Monoclinic Ag2FeSiO4 from first principles

The starting structure is that of Ag2ZnGeO4 (Pc), with Zn replaced by Fe, and Ge replaced by Si.

Method
VASP relaxed the atoms and the lattice in PBE+U, with PBE PAW potentials (O, Si, Fe_pv, Ag), a 520 eV cutoff, Gaussian smearing of 0.05 eV, U = 5.3 eV on Fe d and 5×4×3 k-points along the computed cell's own vectors. r2SCAN was run once at that geometry, with no U, from the same starting spins. The spins are collinear and spin–orbit coupling is left out, so no moment has an orbital part. An atom's moment is the part within a sphere round it, so the atoms' moments needn't add up to the cell's. In a test, such moments on V to Ni lay typically 0.2 to 0.4 μB from measured ordered moments. In a test, a search of spin orders like the one below ended with antiparallel spins for three in four known antiferromagnets, and with parallel ones for seven in eight ferromagnets.

Computing times, on virtual CPUs of a shared server
Method | k-points | Work | Runs | Total CPU time
PBE+U (VASP) | 5×4×3 | 1 cell of 16 atoms, relaxed | 5 | 1.7 h
r2SCAN (VASP) | 5×4×3 | 1 cell of 16 atoms, fixed geometry | 1 | 40 min
A total includes any relaxation, mostly from another method's geometry, and further runs for band edges, spin states, other properties or references, whose cells and meshes can differ.

The PBE+U formation energy is against the pure elements, each relaxed by the same method but with no U on Fe. It includes the fitted corrections of Wang et al. (2021) that the Materials Project uses: −0.687 eV for each O and −2.256 eV for each Fe. In a test on known compounds, such values lay typically 0.05 eV per atom from measured enthalpies, and over 0.18 in one case of ten. It doesn't show whether the crystal is stable against other compounds.

Structure
The crystal is monoclinic, Pc (No. 7), with a = 5.632 Å, b = 5.709 Å, c = 8.723 Å, β = 128.0°. These and the sites are of the conventional cell, and the computed one has 16 atoms.

Element | Site | Position | Spin moment in PBE+U (μB) | Spin moment in r2SCAN (μB)
O | 2a | 0.5721, 0.7053, 0.2845 | 0.03 | 0.07
O | 2a | 0.2963, 0.1961, 0.9420 | 0.02 | 0.06
O | 2a | 0.1371, 0.4152, 0.2208 | 0.03 | 0.07
O | 2a | 0.9894, 0.1572, 0.5534 | 0.03 | 0.06
Si | 2a | 0.2503, 0.6903, 0.2505 | 0.01 | 0.01
Fe | 2a | 0.9973, 0.1887, 0.9996 | 3.72 | 3.69
Ag | 2a | 0.5236, 0.1992, 0.5022 | 0.01 | 0.02
Ag | 2a | 0.7320, 0.3129, 0.2388 | 0.01 | 0.01

Results
Property | Method and value
Net spin moment of the 16-atom cell | PBE+U gives 8.00 μB, r2SCAN gives 8.30 μB
Formation energy | PBE+U gives −1.698 eV/atom
Volume | PBE+U gives 13.81 Å³ per atom

In PBE+U the state given has parallel spins, and a gap at the computed k-points. Its spins started with sizes of 5 μB on Fe. The crystal was first relaxed from a start with parallel spins, and one other pattern of signs was then tried at that geometry. The first state is the one given. The other had antiparallel spins that cancel, and lay within 1 meV per atom of Fe of it, above or below. So small a difference leaves the true order open. The relaxation kept the symmetry of the atoms and their starting spins. Any distortions of under 0.02 Å were then averaged out.